Relaxed structures: HfSn2S4Se2

One point defect at a time was put into a sheet of HfSn2S4Se2: Se-on-S antisite (site 3 of 4); Sn vacancy (next to 3 S and 3 Se); Se vacancy (next to 3 Sn). The perfect cell has 27 atoms. Its lattice was held, and the atoms relaxed.

A neutral Se-on-S antisite (site 3 of 4) in a sheet of HfSn2S4Se2, 27-atom cell, relaxed in PBE (GPAW):
27
Lattice="2.0974 -10.9945 0 8.5468 7.3278 0 0 0 16.1368" pbc="T T F"
Se 3.622 -6.923 6.462
Se 2.916 -3.224 6.462
Se 9.121 -2.062 6.507
Se 2.212 0.422 6.486
Se 8.451 1.612 6.475
Se 7.721 5.275 6.507
S 6.483 -4.46 6.79
S 5.763 -0.8 6.805
S 5.063 2.865 6.805
Sn 1.403 -7.336 8.025
Sn 0.702 -3.657 8.025
Sn 10.64 -3.668 8.041
Sn 4.281 -4.881 8.087
Sn 3.565 -1.221 8.144
Sn 2.866 2.447 8.144
Hf 6.412 1.223 8.246
Hf 7.757 -6.119 8.312
Hf 7.057 -2.449 8.312
S 2.762 -8.957 9.52
S 2.089 -5.299 9.487
S 1.368 -1.649 9.52
S 5.595 -6.506 9.633
S 8.531 -4.07 9.634
S 4.904 -2.886 9.633
S 7.839 -0.399 9.618
S 7.142 3.257 9.618
Se 4.207 0.803 9.82

A neutral Sn vacancy (next to 3 S and 3 Se) in a sheet of HfSn2S4Se2, 27-atom cell, relaxed in PBE (GPAW):
26
Lattice="2.0974 -10.9945 0 8.5468 7.3278 0 0 0 16.1368" pbc="T T F"
Se 3.739 -6.99 6.334
Se 3 -3.119 6.334
Se 9.154 -2.132 6.446
Se 8.441 1.61 6.388
Se 7.726 5.352 6.446
S 6.573 -4.443 6.765
S 5.783 -0.819 6.836
S 5.075 2.89 6.836
Se 0.249 0.047 7.667
Sn 1.502 -7.364 7.866
Sn 4.367 -4.864 7.938
Sn 0.783 -3.594 7.866
Sn 5.091 -8.331 8.271
Sn 3.764 -1.374 8.271
Hf 6.493 1.239 8.266
Hf 7.88 -6.032 8.381
Hf 7.203 -2.486 8.381
S 2.926 -8.996 9.317
S 2.175 -5.282 9.301
S 1.506 -1.554 9.317
S 4.246 0.81 9.544
S 7.968 -0.368 9.574
S 7.273 3.275 9.574
S 5.677 -6.397 9.676
S 5.021 -2.957 9.676
S 8.305 -4.113 9.819

A neutral Se vacancy (next to 3 Sn) in a sheet of HfSn2S4Se2, 27-atom cell, relaxed in PBE (GPAW):
26
Lattice="2.0974 -10.9945 0 8.5468 7.3278 0 0 0 16.1368" pbc="T T F"
Se 2.826 -3.509 6.223
Se 8.407 1.597 6.523
Se 7.73 5.381 6.519
Se 3.679 -7.16 6.576
S 6.481 -4.47 6.726
Se 9.265 -2.155 6.65
S 6.024 -0.694 6.665
S 4.969 2.821 6.866
Sn 3.552 -1.149 7.687
Sn 4.263 -4.867 7.976
Sn 0.734 -3.654 7.956
Sn 9.935 0 8.11
Hf 6.956 -2.405 8.218
Hf 5.699 4.82 8.189
Hf 6.406 1.195 8.36
Sn 5.044 -8.369 8.528
Sn 10.369 -3.748 8.472
S 4.769 -2.745 9.394
S 2.15 -5.289 9.477
S 1.364 -1.654 9.464
S 4.246 0.843 9.65
S 7.188 3.288 9.571
S 2.793 -8.974 9.671
S 5.665 -6.305 9.723
S 7.801 -0.452 9.68
S 8.303 -4.096 9.758
